Relaxed structures: Hf4InGaN2

In Hf4InGaN2, one N atom in 8 was replaced by B, P or As. All runs used one cell of 32 atoms, in which the atoms and the lattice relaxed.

Hf4InGaN2 (P-6m2), relaxed in r2SCAN:
{"group": "P-6m2", "cell": {"a": 3.217, "c": 14.334}, "sites": [["Ga", "1d", "1/3", "2/3", 0.5], ["Hf", "2g", 0, 0, 0.347], ["Hf", "2h", "1/3", "2/3", 0.1714], ["In", "1a", 0, 0, 0], ["N", "2i", "2/3", "1/3", 0.2593]]}

Hf4InGaN2 (P-6m2), relaxed in PBEsol:
{"group": "P-6m2", "cell": {"a": 3.196, "c": 14.266}, "sites": [["Ga", "1d", "1/3", "2/3", 0.5], ["Hf", "2g", 0, 0, 0.3461], ["Hf", "2h", "1/3", "2/3", 0.1713], ["In", "1a", 0, 0, 0], ["N", "2i", "2/3", "1/3", 0.2587]]}

Hf4InGaN2 (P-6m2), relaxed in HISS:
{"group": "P-6m2", "cell": {"a": 3.209, "c": 14.318}, "sites": [["Ga", "1d", "1/3", "2/3", 0.5], ["Hf", "2g", 0, 0, 0.3465], ["Hf", "2h", "1/3", "2/3", 0.1714], ["In", "1a", 0, 0, 0], ["N", "2i", "2/3", "1/3", 0.259]]}

Hf4InGaN2 (P-6m2), relaxed in HSE06:
{"group": "P-6m2", "cell": {"a": 3.217, "c": 14.38}, "sites": [["Ga", "1d", "1/3", "2/3", 0.5], ["Hf", "2g", 0, 0, 0.3459], ["Hf", "2h", "1/3", "2/3", 0.1715], ["In", "1a", 0, 0, 0], ["N", "2i", "2/3", "1/3", 0.2588]]}

B substituting for N in Hf4InGaN2 (P-6m2), 1 in 8, relaxed in r2SCAN:
{"group": "P3m1", "cell": {"a": 6.485, "c": 14.302}, "sites": [["B", "1a", 0, 0, 0.2586], ["Ga", "1b", "1/3", "2/3", 0.5017], ["Ga", "3d", 0.3415, 0.1708, 0.5006], ["Hf", "1b", "1/3", "2/3", 0.1732], ["Hf", "1b", "1/3", "2/3", 0.8276], ["Hf", "1c", "2/3", "1/3", 0.3451], ["Hf", "1c", "2/3", "1/3", 0.6552], ["Hf", "3d", 0.1664, 0.3329, 0.6531], ["Hf", "3d", 0.1684, 0.3368, 0.348], ["Hf", "3d", 0.3323, 0.1662, 0.8282], ["Hf", "3d", 0.3381, 0.169, 0.1708], ["In", "1c", "2/3", "1/3", 0.9978], ["In", "3d", 0.1677, 0.3354, 0.9996], ["N", "1a", 0, 0, 0.7405], ["N", "3d", 0.0006, 0.5003, 0.2588], ["N", "3d", 0.0007, 0.5003, 0.7411]]}

B substituting for N in Hf4InGaN2 (P-6m2), 1 in 8, relaxed in PBEsol:
{"group": "P3m1", "cell": {"a": 6.444, "c": 14.221}, "sites": [["B", "1a", 0, 0, 0.2581], ["Ga", "1b", "1/3", "2/3", 0.5018], ["Ga", "3d", 0.3395, 0.1697, 0.5006], ["Hf", "1b", "1/3", "2/3", 0.1732], ["Hf", "1b", "1/3", "2/3", 0.8277], ["Hf", "1c", "2/3", "1/3", 0.3447], ["Hf", "1c", "2/3", "1/3", 0.6555], ["Hf", "3d", 0.1665, 0.3329, 0.6538], ["Hf", "3d", 0.1688, 0.3376, 0.3476], ["Hf", "3d", 0.3325, 0.1662, 0.8282], ["Hf", "3d", 0.3388, 0.1694, 0.1704], ["In", "1c", "2/3", "1/3", 0.9976], ["In", "3d", 0.1675, 0.3351, 0.9995], ["N", "1a", 0, 0, 0.7412], ["N", "3d", 0.0003, 0.5002, 0.2584], ["N", "3d", 0.0005, 0.5002, 0.7416]]}

B substituting for N in Hf4InGaN2 (P-6m2), 1 in 8, relaxed in HSE06:
{"group": "P3m1", "cell": {"a": 6.489, "c": 14.339}, "sites": [["B", "1a", 0, 0, 0.2581], ["Ga", "1b", "1/3", "2/3", 0.5017], ["Ga", "3d", 0.3404, 0.1702, 0.5006], ["Hf", "1b", "1/3", "2/3", 0.1733], ["Hf", "1b", "1/3", "2/3", 0.8277], ["Hf", "1c", "2/3", "1/3", 0.3442], ["Hf", "1c", "2/3", "1/3", 0.6559], ["Hf", "3d", 0.1664, 0.3328, 0.654], ["Hf", "3d", 0.1685, 0.337, 0.3469], ["Hf", "3d", 0.3324, 0.1662, 0.8282], ["Hf", "3d", 0.3382, 0.1691, 0.1709], ["In", "1c", "2/3", "1/3", 0.9978], ["In", "3d", 0.1677, 0.3353, 0.9996], ["N", "1a", 0, 0, 0.7411], ["N", "3d", 0.0005, 0.5002, 0.2583], ["N", "3d", 0.0005, 0.5003, 0.7416]]}

P substituting for N in Hf4InGaN2 (P-6m2), 1 in 8, relaxed in r2SCAN:
{"group": "P3m1", "cell": {"a": 6.53, "c": 14.329}, "sites": [["Ga", "1b", "1/3", "2/3", 0.5065], ["Ga", "3d", 0.345, 0.1725, 0.5023], ["Hf", "1b", "1/3", "2/3", 0.1719], ["Hf", "1b", "1/3", "2/3", 0.8262], ["Hf", "1c", "2/3", "1/3", 0.3464], ["Hf", "1c", "2/3", "1/3", 0.6568], ["Hf", "3d", 0.1661, 0.3322, 0.6534], ["Hf", "3d", 0.1759, 0.3517, 0.3533], ["Hf", "3d", 0.3314, 0.1657, 0.8267], ["Hf", "3d", 0.3556, 0.1778, 0.166], ["In", "1c", "2/3", "1/3", 0.9925], ["In", "3d", 0.1679, 0.3359, 0.998], ["N", "1a", 0, 0, 0.74], ["N", "3d", 0.0012, 0.5006, 0.741], ["N", "3d", 0.0017, 0.5009, 0.2597], ["P", "1a", 0, 0, 0.2582]]}

P substituting for N in Hf4InGaN2 (P-6m2), 1 in 8, relaxed in PBEsol:
{"group": "P3m1", "cell": {"a": 6.488, "c": 14.255}, "sites": [["Ga", "1b", "1/3", "2/3", 0.5067], ["Ga", "3d", 0.3424, 0.1712, 0.5022], ["Hf", "1b", "1/3", "2/3", 0.1719], ["Hf", "1b", "1/3", "2/3", 0.8265], ["Hf", "1c", "2/3", "1/3", 0.3457], ["Hf", "1c", "2/3", "1/3", 0.6572], ["Hf", "3d", 0.1662, 0.3324, 0.6546], ["Hf", "3d", 0.1761, 0.3522, 0.3524], ["Hf", "3d", 0.3318, 0.1659, 0.8268], ["Hf", "3d", 0.3556, 0.1778, 0.1658], ["In", "1c", "2/3", "1/3", 0.9924], ["In", "3d", 0.1677, 0.3355, 0.998], ["N", "1a", 0, 0, 0.7408], ["N", "3d", 0.0009, 0.5004, 0.7415], ["N", "3d", 0.0012, 0.5006, 0.259], ["P", "1a", 0, 0, 0.2577]]}

P substituting for N in Hf4InGaN2 (P-6m2), 1 in 8, relaxed in HSE06:
{"group": "P3m1", "cell": {"a": 6.53, "c": 14.374}, "sites": [["Ga", "1b", "1/3", "2/3", 0.5066], ["Ga", "3d", 0.3438, 0.1719, 0.5023], ["Hf", "1b", "1/3", "2/3", 0.1718], ["Hf", "1b", "1/3", "2/3", 0.8262], ["Hf", "1c", "2/3", "1/3", 0.3455], ["Hf", "1c", "2/3", "1/3", 0.6577], ["Hf", "3d", 0.1661, 0.3323, 0.6549], ["Hf", "3d", 0.176, 0.3519, 0.352], ["Hf", "3d", 0.3318, 0.1659, 0.8266], ["Hf", "3d", 0.3552, 0.1776, 0.166], ["In", "1c", "2/3", "1/3", 0.9927], ["In", "3d", 0.1678, 0.3357, 0.9979], ["N", "1a", 0, 0, 0.7409], ["N", "3d", 0.0011, 0.5005, 0.7416], ["N", "3d", 0.0014, 0.5007, 0.259], ["P", "1a", 0, 0, 0.2578]]}

As substituting for N in Hf4InGaN2 (P-6m2), 1 in 8, relaxed in r2SCAN:
{"group": "P3m1", "cell": {"a": 6.56, "c": 14.331}, "sites": [["As", "1a", 0, 0, 0.258], ["Ga", "1b", "1/3", "2/3", 0.509], ["Ga", "3d", 0.3473, 0.1736, 0.5028], ["Hf", "1b", "1/3", "2/3", 0.1728], ["Hf", "1b", "1/3", "2/3", 0.8254], ["Hf", "1c", "2/3", "1/3", 0.3459], ["Hf", "1c", "2/3", "1/3", 0.6576], ["Hf", "3d", 0.1659, 0.3318, 0.6536], ["Hf", "3d", 0.1794, 0.3588, 0.3559], ["Hf", "3d", 0.331, 0.1655, 0.826], ["Hf", "3d", 0.3636, 0.1818, 0.1637], ["In", "1c", "2/3", "1/3", 0.99], ["In", "3d", 0.1681, 0.3361, 0.9974], ["N", "1a", 0, 0, 0.7399], ["N", "3d", 0.0015, 0.5008, 0.741], ["N", "3d", 0.0019, 0.501, 0.26]]}

As substituting for N in Hf4InGaN2 (P-6m2), 1 in 8, relaxed in PBEsol:
{"group": "P3m1", "cell": {"a": 6.519, "c": 14.25}, "sites": [["As", "1a", 0, 0, 0.2574], ["Ga", "1b", "1/3", "2/3", 0.509], ["Ga", "3d", 0.3434, 0.1717, 0.5028], ["Hf", "1b", "1/3", "2/3", 0.1726], ["Hf", "1b", "1/3", "2/3", 0.8257], ["Hf", "1c", "2/3", "1/3", 0.3454], ["Hf", "1c", "2/3", "1/3", 0.6578], ["Hf", "3d", 0.166, 0.3321, 0.6549], ["Hf", "3d", 0.1795, 0.3591, 0.3548], ["Hf", "3d", 0.3314, 0.1657, 0.8261], ["Hf", "3d", 0.3635, 0.1818, 0.1636], ["In", "1c", "2/3", "1/3", 0.9899], ["In", "3d", 0.1678, 0.3356, 0.9975], ["N", "1a", 0, 0, 0.7408], ["N", "3d", 0.001, 0.5005, 0.7416], ["N", "3d", 0.0014, 0.5007, 0.2593]]}

As substituting for N in Hf4InGaN2 (P-6m2), 1 in 8, relaxed in HISS:
{"group": "P3m1", "cell": {"a": 6.542, "c": 14.326}, "sites": [["As", "1a", 0, 0, 0.2577], ["Ga", "1b", "1/3", "2/3", 0.5087], ["Ga", "3d", 0.3457, 0.1729, 0.5028], ["Hf", "1b", "1/3", "2/3", 0.1723], ["Hf", "1b", "1/3", "2/3", 0.8256], ["Hf", "1c", "2/3", "1/3", 0.3455], ["Hf", "1c", "2/3", "1/3", 0.658], ["Hf", "3d", 0.1659, 0.3319, 0.6544], ["Hf", "3d", 0.1791, 0.3583, 0.3549], ["Hf", "3d", 0.3312, 0.1656, 0.8262], ["Hf", "3d", 0.3627, 0.1813, 0.1638], ["In", "1c", "2/3", "1/3", 0.9904], ["In", "3d", 0.168, 0.336, 0.9975], ["N", "1a", 0, 0, 0.7404], ["N", "3d", 0.0013, 0.5006, 0.7414], ["N", "3d", 0.0018, 0.5009, 0.2596]]}

As substituting for N in Hf4InGaN2 (P-6m2), 1 in 8, relaxed in HSE06:
{"group": "P3m1", "cell": {"a": 6.561, "c": 14.373}, "sites": [["As", "1a", 0, 0, 0.2575], ["Ga", "1b", "1/3", "2/3", 0.5089], ["Ga", "3d", 0.3447, 0.1724, 0.5028], ["Hf", "1b", "1/3", "2/3", 0.1725], ["Hf", "1b", "1/3", "2/3", 0.8253], ["Hf", "1c", "2/3", "1/3", 0.3451], ["Hf", "1c", "2/3", "1/3", 0.6584], ["Hf", "3d", 0.166, 0.3319, 0.6552], ["Hf", "3d", 0.1794, 0.3589, 0.3543], ["Hf", "3d", 0.3313, 0.1657, 0.826], ["Hf", "3d", 0.3631, 0.1816, 0.1638], ["In", "1c", "2/3", "1/3", 0.9902], ["In", "3d", 0.1679, 0.3357, 0.9974], ["N", "1a", 0, 0, 0.7409], ["N", "3d", 0.0012, 0.5006, 0.7417], ["N", "3d", 0.0016, 0.5008, 0.2592]]}
